Trigonal Be2ZnCu3 from first principles

Be2ZnCu3 was modelled from BeCu (Pm-3m) by replacing 33.3% of the Be by Zn in an ordered pattern.

PBEsol: plane-wave DFT (VASP), gave the structure
PET-OMAD-S: machine-learned potential, relaxed for itself

Computing times, on virtual CPUs of a shared Intel Xeon server
Method | k-points | One run
PBEsol (VASP) | 12×12×8 | 94 s on 1 CPU
LAK (VASP) | 12×12×8 | 4.3 min on 2 CPUs
PET-OMAD-S | n/a | under 1 s on 1 CPU
One run is the wall time to compute the 6-atom cell from scratch, at fixed geometry with those k-points, plus any analysis of its bands, orbitals and charges, which differs between methods.

The thermal expansion is from quasi-harmonic theory to first order, for the perfect crystal. Against 85 measured crystals, PBEsol's mean coefficient was typically 8% off in insulators and 12% in metals, mostly too low, and one time in ten a quarter off or more. The phonons were computed in supercells, with k-meshes of their own and a smearing of 0.3 eV. The learned potential's expansion is only a rough guide: typically 10% off PBEsol's, and at times a third or more. A metal's electrons add a small part, which the learned potential leaves out. The heat capacity is that of harmonic phonons and any free electrons at the static lattice, with the work of expansion. Against 97 measured crystals, PBEsol's heat capacity was typically 1.5% off, and one time in ten 5% or more.

Method | Formation energy (eV/atom) | Volume per atom (Å³) | Mean linear thermal expansion coefficient at 300 K (10⁻⁶/K) | Heat capacity at constant pressure at 300 K (J/(K·mol of atoms))
PBEsol | −0.069 | 10.54 | 15.1 | 22.7
PET-OMAD-S | n/a | 10.52 | 15.8 | 22.6

It has no band gap in PBEsol, and the states at the Fermi level are mainly Cu d and Cu p.

At 0 K, PBEsol finds no imaginary vibration at the zone centre. Its PBEsol energy of mixing from BeCu and ZnCu in the Pm-3m structure is +48 meV/atom.

The crystal is trigonal (P-3m1). Its primitive cell in POSCAR format:
Be2ZnCu3
1.0
-2.7446 2.7446 0
0 -2.7446 2.7446
2.7991 2.7991 2.7991
Zn Be Cu
1 2 3
Direct
0 0 0
0.3333 0.6667 0.317
0.6667 0.3333 0.683
0 0 0.5
0.3333 0.6667 0.7918
0.6667 0.3333 0.2082